Cd2Fe2OF6 (Fd-3m)

The starting structure is that of Hg2Ni2OF6 (Fd-3m), with Ni replaced by Fe, and Hg replaced by Cd.

Method
VASP relaxed the atoms and the lattice in PBE+U, with PBE PAW potentials (O, F, Fe_pv, Cd), a 520 eV cutoff, Gaussian smearing of 0.05 eV, U = 5.3 eV on Fe d and 4×4×4 k-points along the computed cell's own vectors. r2SCAN was run once at that geometry, with no U, from the same starting spins. The spins are collinear and spin–orbit coupling is left out, so no moment has an orbital part. An atom's moment is the part within a sphere round it, so the atoms' moments needn't add up to the cell's. In a test, such moments on V to Ni lay typically 0.2 to 0.4 μB from measured ordered moments. In a test, a search of spin orders like the one below ended with antiparallel spins for three in four known antiferromagnets, and with parallel ones for seven in eight ferromagnets.

Computing times, on virtual CPUs of a shared server
Method | k-points | Work | Runs | Total CPU time
PBE+U (VASP) | 4×4×4 | 1 cell of 22 atoms, relaxed | 6 | 3.2 h
r2SCAN (VASP) | 4×4×4 | 1 cell of 22 atoms, fixed geometry | 1 | 2.1 h
A total includes any relaxation, mostly from another method's geometry, and further runs for band edges, spin states, other properties or references, whose cells and meshes can differ.

The PBE+U formation energy is against the pure elements, each relaxed by the same method but with no U on Fe. It includes the fitted corrections of Wang et al. (2021) that the Materials Project uses: −0.687 eV for each O, −0.462 eV for each F and −2.256 eV for each Fe. In a test on known compounds, such values lay typically 0.05 eV per atom from measured enthalpies, and over 0.18 in one case of ten. It doesn't show whether the crystal is stable against other compounds.

Structure
The crystal is cubic (Fd-3m). Its 22-atom cell in fractional coordinates:
a, b, c = 7.47, 7.47, 7.47 Å; α, β, γ = 60°, 60°, 60°
O 0.25 0.25 0.25
O 0 0 0
F 0.7098 0.2902 0.7098
F 0.9598 0.9598 0.5402
F 0.5402 0.5402 0.9598
F 0.9598 0.5402 0.9598
F 0.9598 0.5402 0.5402
F 0.5402 0.9598 0.9598
F 0.2902 0.7098 0.7098
F 0.2902 0.2902 0.7098
F 0.7098 0.7098 0.2902
F 0.7098 0.2902 0.2902
F 0.5402 0.9598 0.5402
F 0.2902 0.7098 0.2902
Fe 0.125 0.625 0.625
Fe 0.625 0.125 0.625
Fe 0.625 0.625 0.125
Fe 0.625 0.625 0.625
Cd 0.125 0.125 0.625
Cd 0.125 0.125 0.125
Cd 0.625 0.125 0.125
Cd 0.125 0.625 0.125

Spin moments in μB, in the same order of atoms:
PBE+U: 0.00 0.00 0.00 0.04 −0.04 0.00 0.00 0.00 0.00 0.04 −0.04 0.00 0.00 0.00 3.78 3.78 −3.78 −3.78 0.00 0.00 0.00 0.00
r2SCAN: 0.00 0.00 0.00 0.06 −0.06 0.00 0.00 0.00 0.00 0.06 −0.06 0.00 0.00 0.00 3.72 3.72 −3.73 −3.73 0.00 0.00 0.00 0.00

Results
Net spin moment of the 22-atom cell: PBE+U gives 0.00 μB, r2SCAN gives 0.00 μB
Formation energy: PBE+U gives −2.350 eV/atom
Volume: PBE+U gives 13.40 Å³ per atom

In PBE+U the state given has antiparallel spins that cancel, and a gap at the computed k-points. Its spins started with sizes of 5 μB on Fe. The crystal was first relaxed from a start with parallel spins, and two other patterns of signs were then tried at that geometry. The lower lay 7 meV per atom of Fe below the first state, so it was relaxed in its turn and is the one given. The first had parallel spins, with a net moment of 16.00 μB for this cell. So small a difference leaves the true order open. The relaxation kept the symmetry of the atoms and their starting spins. Any distortions of under 0.02 Å were then averaged out.